Crystal record: MgSn3PbSe5 (Cm)

This crystal was modelled from MgPb4Se5 (C2/m; itself made from PbSe by substitution) by replacing 75% of the Pb by Sn in an ordered pattern.

HSE06: hybrid DFT (VASP), gave the structure
r2SCAN: meta-GGA DFT (VASP), relaxed for itself
SevenNet-l3i5: machine-learned potential, relaxed for itself
r2SCAN+rVV10: meta-GGA DFT (VASP), at the HSE06 geometry

Computing times, on virtual CPUs of a shared Intel Xeon server
Method | k-points | One run
HSE06 (VASP) | 3×3×3 | 5.5 min on 12 CPUs
r2SCAN (VASP) | 6×6×6 | 2.8 min on 6 CPUs
r2SCAN+rVV10 (VASP) | 6×6×6 | 7.9 min on 1 CPU
SCAN+rVV10 (VASP) | 6×6×6 | 5.5 min on 4 CPUs
r2SCANh (VASP) | 3×3×3 | 2.6 min on 16 CPUs
SevenNet-l3i5 | n/a | under 1 s on 1 CPU
One run is the wall time to compute the 10-atom cell from scratch, at fixed geometry with those k-points, plus any analysis of its bands, orbitals and charges, which differs between methods. Semilocal runs correct the energies, forces and stresses of HSE06 (VASP) for a coarse k-mesh, and a single run's time leaves them out.

Spin-orbit coupling is left out of the properties listed below, though the crystal holds Pb. The HSE06 k-mesh is coarse, which can put its gap about 0.1 eV off.

Property | Method and value
Band gap (eV) | HSE06 gives 0.43, r2SCAN gives 0.28, r2SCAN+rVV10 gives 0.25
Formation energy (eV/atom) | HSE06 gives −0.614, r2SCAN gives −0.644, SevenNet-l3i5 gives −0.595
Volume per atom (Å³) | HSE06 gives 26.62, r2SCAN gives 26.74, SevenNet-l3i5 gives 27.11
Bulk modulus (GPa) | SevenNet-l3i5 gives 44

PBEsol in the program VASP disagrees on the band gap, giving 0.00 eV.

At 0 K, SevenNet-l3i5 finds no imaginary vibration in a supercell of 80 atoms.

The crystal is monoclinic (Cm). Its primitive cell in extended XYZ format, in Å:
10
Lattice="0 -4.2048 0 -6.9905 2.1024 0.0282 -1.8705 2.1024 -9.0494" pbc="T T T"
Mg -4.429 -2.102 -4.512
Se -5.682 2.102 -7.042
Se -2.712 0 -5.416
Se -6.112 0 -3.734
Se -3.161 -2.102 -2.079
Se -0.078 0 -0.032
Pb -5.082 0 -0.91
Sn -3.781 0 -7.98
Sn -7.555 0 -6.193
Sn -1.284 0 -2.698

Mg has 6 Se at 2.74 to 2.86 Å; Sn has 6 Se at 2.78 to 3.39 Å; Pb has 6 Se at 3.01 to 3.18 Å.